Crystal record: LuCo6Ge6 (P6/mmm)

The starting structure is Materials Project mp-1104467.

VASP relaxed the atoms and the lattice in PBE, with PBE PAW potentials (Co, Ge_d, Lu_3), a 520 eV cutoff, Gaussian smearing of 0.1 eV and 6×6×4 k-points along the computed cell's own vectors. The spins are collinear and spin–orbit coupling is left out, so no moment has an orbital part. An atom's moment is the part within a sphere round it, so the atoms' moments needn't add up to the cell's.

Computing times, on virtual CPUs of a shared server
Method | k-points | Work | Runs | Total CPU time
PBE (VASP) | 6×6×4 | 1 cell of 13 atoms, relaxed | 5 | 3.7 h
A total includes any relaxation, mostly from another method's geometry, and further runs for band edges, spin states, other properties or references, whose cells and meshes can differ.

A machine-learned potential finds that the relaxed structure, once disturbed, distorts and gains about 6 meV per atom or more. The PBE formation energy is against the pure elements, each relaxed by the same method, and has no fitted corrections. In a test on known compounds, such values lay typically 0.05 eV per atom from measured enthalpies, and over 0.18 in one case of ten. It doesn't show whether the crystal is stable against other compounds.

The crystal is hexagonal (P6/mmm). Its 13-atom cell in POSCAR format:
LuCo6Ge6
1.0
5.0773 0 0
-2.5386 4.397 0
0 0 7.8201
Co Ge Lu
6 6 1
Direct
0.5 0.5 0.7496
0.5 0 0.7496
0 0.5 0.7496
0.5 0.5 0.2504
0.5 0 0.2504
0 0.5 0.2504
0.6667 0.3333 0
0.3333 0.6667 0
0.6667 0.3333 0.5
0.3333 0.6667 0.5
0 0 0.6566
0 0 0.3434
0 0 0

Spin moments in μB, in the same order of atoms:
PBE: 0.00 0.00 0.00 0.00 0.00 0.00 0.00 0.00 0.00 0.00 0.00 0.00 0.00

Property | Method and value
Net spin moment of the 13-atom cell | PBE gives 0.00 μB
Formation energy | PBE gives −0.346 eV/atom
Volume | PBE gives 13.43 Å³ per atom

In PBE the state given has no atom with a moment of 0.1 μB or more, and no gap or one of under 0.1 eV. Its spins started with sizes of 2.5 μB on Co. The crystal was first relaxed from a start with parallel spins, and two other patterns of signs were then tried at that geometry. Both ended with much the same moments as the first. An order that wasn't tried may lie lower. The relaxation kept the symmetry of the atoms and their starting spins. Any distortions of under 0.02 Å were then averaged out.